Orthorhombic Na6CSe from first principles

Na6CSe was modelled from Na6CS (Pmmm; itself made from Li3N by substitution) by replacing S by Se.

We optimised the atoms and lattice with plane-wave PBEsol in GPAW, keeping the symmetry. For comparison we relaxed it with the machine-learned potential PET-OMAD-S.

Computing times, on virtual CPUs of a shared server
Method | k-points | One run
PBEsol (GPAW) | 8×8×5 | 3.5 min on 4 CPUs
PET-OMAD-S | n/a | under 1 s on 1 CPU
One run is the wall time to compute the 8-atom cell from scratch, at fixed geometry with those k-points, plus any analysis of its bands, orbitals and charges, which differs between methods.

A machine-learned potential finds that this structure, once disturbed, distorts and gains at least 36 meV per atom. The density of states is a broadened average over interpolated bands, and can be 20% or more from the value at the Fermi level itself. The formation energy's elemental references include diamond-cubic C.

Formation energy (eV/atom): PBEsol gives 0.170, PET-OMAD-S gives 0.180
Volume per atom (Å³): PBEsol gives 28.02, PET-OMAD-S gives 28.19
Density of states at E_F (states/eV per atom): PBEsol gives 0.30
Highest phonon at Γ (cm⁻¹): PET-OMAD-S gives 307

It has no band gap in PBEsol, and the states at the Fermi level are mainly C p.

At 0 K, local-orbital WC in the program SIESTA finds it unstable, with imaginary vibration at the zone centre (down to 61i cm⁻¹). In PBEsol it is unstable against its elements.

data_Na6CSe
_symmetry_space_group_name_H-M 'Pmmm'
_symmetry_Int_Tables_number 47
_cell_length_a 4.907
_cell_length_b 5.335
_cell_length_c 8.563
_cell_angle_alpha 90
_cell_angle_beta 90
_cell_angle_gamma 90
loop_
_atom_site_label
_atom_site_fract_x
_atom_site_fract_y
_atom_site_fract_z
C1 0.5 0 0.5
Na1 0 0.5 0
Na2 0.5 0 0.1972
Na3 0 0 0.3531
Na4 0.5 0.5 0.5
Se1 0 0 0